Monoclinic AgRbBi2S4 from first principles

This crystal was modelled from CsRbBi2S4 (C2) by replacing Cs by Ag.

How was it computed?
The geometry is from HSE06 (our DFT code, 420 eV cutoff) under symmetry constraints. Values from r2SCAN (our DFT code) and the machine-learned potential PET-OMAD-S follow a separate relaxation.

Computing times, on virtual CPUs of a shared AMD EPYC server
Method | k-points | One run
HSE06 (our DFT code) | 3×3×3 | 97 s on 1 CPU
r2SCAN (our DFT code) | 5×5×5 | 1.7 min on 1 CPU
r2SCAN+rVV10 (VASP) | 5×5×5 | not given
TASK (VASP) | 5×5×5 | not given
DSH (our DFT code) | 3×3×3 | 2 min on 1 CPU
PET-OMAD-S | n/a | under 1 s on 1 CPU
One run is the wall time to compute the 8-atom cell from scratch, at fixed geometry with those k-points, plus any analysis of its bands, orbitals and charges, which differs between methods. One run of DSH (our DFT code) leaves out the run for its permittivity. Semilocal runs correct the energies, forces and stresses of HSE06 (our DFT code) for a coarse k-mesh, and a single run's time leaves them out.

An atom moved by 1.1 Å as the cell relaxed, so its bonds may not be those that it was built with. Spin-orbit coupling is left out of the properties listed below, though the crystal holds Bi. The formation energy's elemental references include the S8 molecule. The HSE06 k-mesh is coarse, which can put its gap about 0.05 eV off.

Where are the atoms?
The crystal is monoclinic (C2). Its primitive cell in extended XYZ format, in Å:
8
Lattice="4.1849 -5.0162 -0.1134 4.1849 5.0162 -0.1134 -3.5079 0 6.1605" pbc="T T T"
S 4.361 0.453 2.719
S 0.501 0.453 3.215
S 2.589 2.036 5.804
S 2.273 2.036 0.13
Rb 2.431 -2.196 2.967
Ag 4.185 -3.847 -0.113
Bi 4.185 0.365 -0.113
Bi 2.431 2.059 2.967

What does the calculation predict?
Property | Method and value
Band gap (eV) | HSE06 gives 1.88, r2SCAN gives 1.30
Formation energy (eV/atom) | HSE06 gives −0.488, r2SCAN gives −0.544, PET-OMAD-S gives −0.428
Volume per atom (Å³) | HSE06 gives 31.83, r2SCAN gives 30.51, PET-OMAD-S gives 28.83
Harmonic-mean electron mass (m_e) | r2SCAN gives 0.358

In HSE06 the gap is indirect. Local-orbital AM05 in the program SIESTA disagrees on the band gap, giving 0.79 eV. PBEsol in our DFT code disagrees on the band gap, giving 0.82 eV.

What is known of its stability?
At 0 K, HSE06 finds it unstable, with imaginary vibration at the zone centre (down to 44i cm⁻¹).